Magnetic moments of RbLiFeO2 (C2/m)

The starting structure is that of KLiZnO2 (C2/m), with Zn replaced by Fe, and K replaced by Rb.

Method
VASP relaxed the atoms and the lattice in PBE+U, with PBE PAW potentials (Li_sv, O, Fe_pv, Rb_sv), a 520 eV cutoff, Gaussian smearing of 0.05 eV, U = 5.3 eV on Fe d and 4×4×3 k-points along the computed cell's own vectors. r2SCAN was run once at that geometry, with no U, from the same starting spins. The spins are collinear and spin–orbit coupling is left out, so no moment has an orbital part. An atom's moment is the part within a sphere round it, so the atoms' moments needn't add up to the cell's. In a test, such moments on V to Ni lay typically 0.2 to 0.4 μB from measured ordered moments. In a test, a search of spin orders like the one below ended with antiparallel spins for three in four known antiferromagnets, and with parallel ones for seven in eight ferromagnets.

Computing times, on virtual CPUs of a shared Intel Xeon server
Method | k-points | Work | Runs | Total CPU time
PBE+U (VASP) | 4×4×3 | 1 cell of 20 atoms, relaxed | 12 | 7.9 h
r2SCAN (VASP) | 4×4×3 | 1 cell of 20 atoms, fixed geometry | 1 | 85 min
A total includes any relaxation, mostly from another method's geometry, and further runs for band edges, spin states, other properties or references, whose cells and meshes can differ.

The PBE+U formation energy is against the pure elements, each relaxed by the same method but with no U on Fe. It includes the fitted corrections of Wang et al. (2021) that the Materials Project uses: −0.687 eV for each O and −2.256 eV for each Fe. In a test on known compounds, such values lay typically 0.05 eV per atom from measured enthalpies, and over 0.18 in one case of ten. It doesn't show whether the crystal is stable against other compounds.

Results
Property | Method and value
Net spin moment of the 20-atom cell | PBE+U gives 0.00 μB, r2SCAN gives 0.00 μB
Formation energy | PBE+U gives −1.666 eV/atom
Volume | PBE+U gives 15.65 Å³ per atom

In PBE+U the state given has antiparallel spins that cancel, and a gap at the computed k-points. Its spins started with sizes of 5 μB on Fe. The cell was doubled to hold this order. The crystal was first relaxed from a start with parallel spins, and two other patterns of signs were then tried at that geometry. The lower lay 47 meV per atom of Fe below the first state, so it was relaxed in its turn and is the one given. The first had parallel spins, with a net moment of 16.00 μB for this cell. An order that wasn't tried may lie lower. The relaxation kept the symmetry of the atoms and their starting spins. Any distortions of under 0.02 Å were then averaged out.

Structure
The crystal is monoclinic (C2/m). Its 20-atom cell in extended XYZ format, in Å:
20
Lattice="5.9853 -1.6765 0.5416 0 6.706 0 -3.8412 0 7.4502" pbc="T T T"
Li 3.902 3.353 0.575
Li -1.758 5.03 7.417
Li 3.902 0 0.575
Li -1.758 1.676 7.417
O 3.016 3.353 6.136
O -0.872 5.03 1.856
O 0.224 5.03 6.991
O 1.92 3.353 1.001
O 3.016 0 6.136
O -0.872 1.677 1.856
O 0.224 1.676 6.991
O 1.92 0 1.001
Fe 0.078 3.353 1.465
Fe 2.066 5.03 6.527
Fe 0.078 0 1.465
Fe 2.066 1.676 6.527
Rb 2.804 5.03 3.073
Rb -0.66 3.353 4.919
Rb 2.804 1.677 3.073
Rb -0.66 0 4.919

Spin moments in μB, in the same order of atoms:
PBE+U: 0.00 0.00 0.00 0.00 0.00 0.00 0.08 0.08 0.00 0.00 −0.08 −0.08 3.67 3.67 −3.67 −3.67 0.00 0.00 0.00 0.00
r2SCAN: 0.00 0.00 0.00 0.00 0.00 0.00 0.16 0.16 0.00 0.00 −0.16 −0.16 3.52 3.52 −3.52 −3.52 0.00 0.00 0.00 0.00